Relaxed structures: Ge2Si3C3Sn2

In Ge2Si3C3Sn2, one C atom in 9 (site 1 of 3) was replaced by B, N or P. All runs used one cell of 30 atoms, in which the atoms and the lattice relaxed.

Ge2Si3C3Sn2 (P3m1), relaxed in PBEsol (Quantum ESPRESSO):
{"group": "P3m1", "cell": {"a": 3.588, "c": 14.893}, "sites": [["C", "1a", 0, 0, 0.4441], ["C", "1b", "1/3", "2/3", 0.6412], ["C", "1c", "2/3", "1/3", 0.2822], ["Ge", "1a", 0, 0, 0.0568], ["Ge", "1c", "2/3", "1/3", 0.8337], ["Si", "1b", "1/3", "2/3", 0.767], ["Si", "1c", "2/3", "1/3", 0.4083], ["Si", "1c", "2/3", "1/3", 0.9918], ["Sn", "1a", 0, 0, 0.2334], ["Sn", "1a", 0, 0, 0.5915]]}

Ge2Si3C3Sn2 (P3m1), relaxed in LDA (CP2K):
{"group": "P3m1", "cell": {"a": 3.546, "c": 14.725}, "sites": [["C", "1a", 0, 0, 0.5548], ["C", "1b", "1/3", "2/3", 0.7186], ["C", "1c", "2/3", "1/3", 0.3587], ["Ge", "1a", 0, 0, 0.9435], ["Ge", "1b", "1/3", "2/3", 0.1664], ["Si", "1b", "1/3", "2/3", 0.008], ["Si", "1b", "1/3", "2/3", 0.5919], ["Si", "1c", "2/3", "1/3", 0.2323], ["Sn", "1a", 0, 0, 0.408], ["Sn", "1a", 0, 0, 0.7677]]}

B substituting for C (site 1 of 3) in Ge2Si3C3Sn2 (P3m1), 1 in 9, relaxed in PBEsol (Quantum ESPRESSO):
{"group": "P31m", "cell": {"a": 6.206, "c": 15.014}, "sites": [["B", "1a", 0, 0, 0.3592], ["C", "2b", "1/3", "2/3", 0.3598], ["C", "3c", 0, 0.3385, 0.5571], ["C", "3c", 0, 0.667, 0.7182], ["Ge", "3c", 0, 0.3314, 0.9415], ["Ge", "3c", 0, 0.6635, 0.1643], ["Si", "1a", 0, 0, 0.2299], ["Si", "2b", "1/3", "2/3", 0.2365], ["Si", "3c", 0, 0.6638, 0.5924], ["Si", "3c", 0, 0.6639, 0.0076], ["Sn", "3c", 0, 0.3331, 0.7661], ["Sn", "3c", 0, 0.3345, 0.4089]]}

N substituting for C (site 1 of 3) in Ge2Si3C3Sn2 (P3m1), 1 in 9, relaxed in PBEsol (Quantum ESPRESSO):
{"group": "P31m", "cell": {"a": 6.236, "c": 14.811}, "sites": [["C", "2b", "1/3", "2/3", 0.3582], ["C", "3c", 0, 0.3284, 0.5559], ["C", "3c", 0, 0.6669, 0.7172], ["Ge", "3c", 0, 0.3342, 0.9437], ["Ge", "3c", 0, 0.6693, 0.1678], ["N", "1a", 0, 0, 0.3588], ["Si", "1a", 0, 0, 0.236], ["Si", "2b", "1/3", "2/3", 0.2316], ["Si", "3c", 0, 0.6679, 0.0085], ["Si", "3c", 0, 0.6718, 0.5907], ["Sn", "3c", 0, 0.3337, 0.7659], ["Sn", "3c", 0, 0.3391, 0.4088]]}

P substituting for C (site 1 of 3) in Ge2Si3C3Sn2 (P3m1), 1 in 9, relaxed in PBEsol (Quantum ESPRESSO):
{"group": "P31m", "cell": {"a": 6.314, "c": 14.965}, "sites": [["C", "2b", "1/3", "2/3", 0.359], ["C", "3c", 0, 0.3369, 0.5609], ["C", "3c", 0, 0.6674, 0.7195], ["Ge", "3c", 0, 0.3301, 0.9428], ["Ge", "3c", 0, 0.6527, 0.1633], ["P", "1a", 0, 0, 0.3555], ["Si", "1a", 0, 0, 0.2066], ["Si", "2b", "1/3", "2/3", 0.2331], ["Si", "3c", 0, 0.6621, 0.0048], ["Si", "3c", 0, 0.6668, 0.5943], ["Sn", "3c", 0, 0.3331, 0.7663], ["Sn", "3c", 0, 0.3696, 0.4161]]}

P substituting for C (site 1 of 3) in Ge2Si3C3Sn2 (P3m1), 1 in 9, relaxed in LDA (CP2K):
{"group": "P31m", "cell": {"a": 6.242, "c": 14.798}, "sites": [["C", "2b", "1/3", "2/3", 0.3593], ["C", "3c", 0, 0.3368, 0.5593], ["C", "3c", 0, 0.6674, 0.7202], ["Ge", "3c", 0, 0.3303, 0.9432], ["Ge", "3c", 0, 0.6531, 0.1635], ["P", "1a", 0, 0, 0.3556], ["Si", "1a", 0, 0, 0.2061], ["Si", "2b", "1/3", "2/3", 0.2327], ["Si", "3c", 0, 0.6622, 0.0047], ["Si", "3c", 0, 0.6673, 0.5944], ["Sn", "3c", 0, 0.3331, 0.7675], ["Sn", "3c", 0, 0.3693, 0.4152]]}
